Relaxed structures: HfAu5Zn4

In HfAu5Zn4, a fraction x of the Hf atoms was replaced by Ti. Every composition used one cell of 20 atoms with 2 of these sites, and the atoms and the lattice relaxed.

HfAu5Zn4 (P4/mmm), relaxed in r2SCAN (VASP) (doubtful: the k-mesh, or the interpolation on it, may be too coarse):
{"group": "P4/mmm", "cell": {"a": 3.155, "c": 16.401}, "sites": [["Au", "1d", 0.5, 0.5, 0.5], ["Au", "2h", 0.5, 0.5, 0.114], ["Au", "2h", 0.5, 0.5, 0.3075], ["Hf", "1a", 0, 0, 0], ["Zn", "2g", 0, 0, 0.2117], ["Zn", "2g", 0, 0, 0.4042]]}

HfAu5Zn4 (P4/mmm), relaxed in PBEsol (VASP) (doubtful: the k-mesh, or the interpolation on it, may be too coarse):
{"group": "P4/mmm", "cell": {"a": 3.13, "c": 16.313}, "sites": [["Au", "1d", 0.5, 0.5, 0.5], ["Au", "2h", 0.5, 0.5, 0.1145], ["Au", "2h", 0.5, 0.5, 0.3076], ["Hf", "1a", 0, 0, 0], ["Zn", "2g", 0, 0, 0.2116], ["Zn", "2g", 0, 0, 0.4042]]}

HfTiAu10Zn8 (I4/mmm), spin-polarized, relaxed in PBEsol (VASP) (doubtful: the k-mesh, or the interpolation on it, may be too coarse):
{"group": "I4/mmm", "cell": {"a": 4.393, "c": 32.749}, "sites": [["Au", "4d", 0, 0.5, 0.25], ["Au", "8g", 0, 0.5, 0.0554], ["Au", "8g", 0, 0.5, 0.1529], ["Hf", "2b", 0, 0, 0.5], ["Ti", "2a", 0, 0, 0], ["Zn", "4e", 0, 0, 0.104], ["Zn", "4e", 0, 0, 0.2016], ["Zn", "4e", 0, 0, 0.2984], ["Zn", "4e", 0, 0, 0.3954]]}

TiAu5Zn4 (P4/mmm), spin-polarized, relaxed in r2SCAN (VASP) (doubtful: the k-mesh, or the interpolation on it, may be too coarse):
{"group": "P4/mmm", "cell": {"a": 3.084, "c": 16.749}, "sites": [["Au", "1d", 0.5, 0.5, 0.5], ["Au", "2h", 0.5, 0.5, 0.1072], ["Au", "2h", 0.5, 0.5, 0.3039], ["Ti", "1a", 0, 0, 0], ["Zn", "2g", 0, 0, 0.2056], ["Zn", "2g", 0, 0, 0.4019]]}

TiAu5Zn4 (P4/mmm), spin-polarized, relaxed in PBEsol (VASP) (doubtful: the k-mesh, or the interpolation on it, may be too coarse):
{"group": "P4/mmm", "cell": {"a": 3.059, "c": 16.653}, "sites": [["Au", "1d", 0.5, 0.5, 0.5], ["Au", "2h", 0.5, 0.5, 0.1062], ["Au", "2h", 0.5, 0.5, 0.3035], ["Ti", "1a", 0, 0, 0], ["Zn", "2g", 0, 0, 0.2048], ["Zn", "2g", 0, 0, 0.4017]]}
